Hexagonal Fe2PI from first principles

The starting structure is that of FeTe (P6_3/mmc), with Te replaced by equal parts of P and I in one ordered arrangement.

How was it computed?
PBE: plane-wave DFT (VASP), gave the structure
HSEsol: hybrid DFT (VASP), at the PBE geometry
PET-OMat-S: machine-learned potential, relaxed for itself

Computing times, on virtual CPUs of a shared server
Method | k-points | One run
PBE (VASP) | 12×12×6 | not given
SCAN (GPAW) | 12×12×6 | 5.8 min on 4 CPUs
HSEsol (VASP) | 7×7×4 | not given
PET-OMat-S | n/a | under 1 s on 1 CPU
One run is the wall time to compute the 4-atom cell from scratch, at fixed geometry with those k-points, plus any analysis of its bands, orbitals and charges, which differs between methods.

A machine-learned potential finds that this structure, once disturbed, distorts and gains at least 133 meV per atom. The formation energy's elemental references include the I2 molecule and orthorhombic P. Bulk Fe2PI was computed with parallel spins. At its relaxed geometry under PBE, the lower of two antiparallel starts ends about 170 meV per magnetic atom higher, and no other order was tried.

What does the calculation predict?
Property | Method and value
Formation energy (eV/atom) | PBE gives 0.081, PET-OMat-S gives 0.059
Spin moment per atom (μB) | PBE gives 0.91, HSEsol gives 1.81
Volume per atom (Å³) | PBE gives 17.48, PET-OMat-S gives 17.15
Bulk modulus (GPa) | PET-OMat-S gives 54

It has no band gap in PBE, and the states at the Fermi level are mainly Fe d.

What is known of its stability?
At 0 K, PET-OMat-S finds it unstable, with imaginary vibration in a supercell of 32 atoms (down to 46i cm⁻¹). In PBE it is unstable against its elements.

Where are the atoms?
The crystal is hexagonal (P-6m2). Its primitive cell in POSCAR format:
Fe2PI
1.0
3.5713 0 0
-1.7856 3.0928 0
0 0 6.331
P Fe I
1 2 1
Direct
0.6667 0.3333 0.5
0 0 0.326
0 0 0.674
0.3333 0.6667 0